Crystal record: SrInF6 (Fm-3m)

SrInF6 was derived from CaInF6 (Fm-3m) by replacing Ca by Sr.

Our DFT code relaxed the cell in r2SCAN, with our DFT code's soft PAW datasets, plane waves to 500 eV, Gaussian smearing of 0.1 eV. A copy was also relaxed with the hybrid HSE06 (our DFT code), PBEsol (our DFT code) and the machine-learned potential PET-MAD-S 1.6.

Computing times, on virtual CPUs of a shared AMD EPYC server
Method | k-points | One run
r2SCAN (our DFT code) | 8×8×8 | 35 s on 1 CPU
r2SCAN (VASP) | 8×8×8 | not given
PBEsol (our DFT code) | 8×8×8 | 21 s on 1 CPU
MGGAC (VASP) | 8×8×8 | not given
r2SCAN+D3(BJ) (GPAW) | 8×8×8 | not given
HSE06 (our DFT code) | 7×7×7 | 31 s on 8 CPUs
PET-MAD-S 1.6 | n/a | under 1 s on 1 CPU
One run is the wall time to compute the 8-atom cell from scratch, at fixed geometry with those k-points, plus any analysis of its bands, orbitals and charges, which differs between methods.

HSE06 tends to make a metal's bands too wide and its moments too large, so a GGA is often nearer to measurement. The density of states is a broadened average over interpolated bands, and can be 20% or more from the value at the Fermi level itself.

The crystal is cubic (Fm-3m). Its primitive cell in extended XYZ format, in Å:
8
Lattice="0 4.4759 4.4759 4.4759 0 4.4759 4.4759 4.4759 0" pbc="T T T"
F 2.407 4.476 4.476
F 6.544 4.476 4.476
F 4.476 2.407 4.476
F 4.476 6.544 4.476
F 4.476 4.476 2.407
F 4.476 4.476 6.544
Sr 0 0 0
In 4.476 4.476 4.476

At 0 K, r2SCAN finds no imaginary vibration at the zone centre, though local-orbital LDA in the program SIESTA finds a vibration that is very soft or unstable.

Property | r2SCAN | HSE06 | PBEsol | PET-MAD-S 1.6
Formation energy (eV/atom) | −2.790 | −2.553 | −2.583 | −2.863
Volume per atom (Å³) | 22.42 | 22.59 | 22.28 | 22.25
Bulk modulus (GPa) | n/a | 25 | 41 | 45
Density of states at E_F (states/eV per atom) | 2.28 | 1.82 | 2.14 | n/a
Shear modulus (GPa) | n/a | 9 | 11 | 15
Highest phonon at Γ (cm⁻¹) | 517 | 520 | 510 | 524

It has no band gap in r2SCAN, and the states at the Fermi level are mainly F p. It has none in HSE06 either.